Relaxed structures: RuCo3Si4

Biaxial strain was applied to RuCo3Si4 in the (10-10) plane. Positive strain is tensile. Indices refer to the conventional cell of the ordered crystal (R3). On the cubic axes of the simpler crystal in which Co and Ru aren't told apart, (10-10) is of the type {211}. The atoms and the rest of the lattice relaxed, so that the only stress is the imposed one.

RuCo3Si4 (R3), +1.5% biaxial strain in the (10-10) plane, spin-polarized, relaxed in PBEsol (VASP):
8
Lattice="-0.0004 -2.6319 3.6005 -3.2068 -2.6409 -1.8064 3.2072 -2.6409 -1.8071" pbc="T T T"
Co -0.666 -4.904 -1.38
Si 0.976 -3.081 -1.23
Si -1.564 -3.081 -0.218
Si -0.002 -6.622 -0.01
Ru -0.003 -1.098 0.003
Co 1.543 -4.902 0.121
Co -0.883 -4.894 1.243
Si 0.599 -3.072 1.418

RuCo3Si4 (R3), +3% biaxial strain in the (10-10) plane, spin-polarized, relaxed in PBEsol (VASP):
8
Lattice="-0.002 -2.6632 3.5556 -3.2534 -2.6838 -1.7912 3.2553 -2.6838 -1.7947" pbc="T T T"
Co -0.685 -4.984 -1.371
Si 0.997 -3.131 -1.225
Si -1.575 -3.132 -0.227
Si -0.006 -6.721 -0.024
Ru -0.006 -1.104 0.007
Co 1.552 -4.977 0.104
Co -0.882 -4.963 1.224
Si 0.604 -3.111 1.39

RuCo3Si4 (R3), +4.5% biaxial strain in the (10-10) plane, spin-polarized, relaxed in PBEsol (VASP):
8
Lattice="-0.0049 -2.6924 3.5129 -3.2993 -2.7277 -1.7782 3.3042 -2.7277 -1.7871" pbc="T T T"
Co -0.709 -5.066 -1.367
Si 1.02 -3.181 -1.225
Si -1.584 -3.187 -0.237
Si -0.013 -6.819 -0.043
Ru -0.008 -1.108 0.011
Co 1.561 -5.05 0.082
Co -0.877 -5.032 1.206
Si 0.609 -3.147 1.364

RuCo3Si4 (R3), +4.5% biaxial strain in the (10-10) plane, other dimensions held, spin-polarized, relaxed in PBEsol (VASP):
8
Lattice="0 -2.7159 3.6483 -3.3017 -2.7159 -1.8242 3.3017 -2.7159 -1.8242" pbc="T T T"
Co -0.731 -5.071 -1.36
Si 1.024 -3.171 -1.234
Si -1.594 -3.18 -0.236
Si -0.009 -6.809 0.005
Ru -0.004 -1.09 0.008
Co 1.576 -5.061 0.09
Co -0.856 -5.051 1.287
Si 0.594 -3.158 1.44
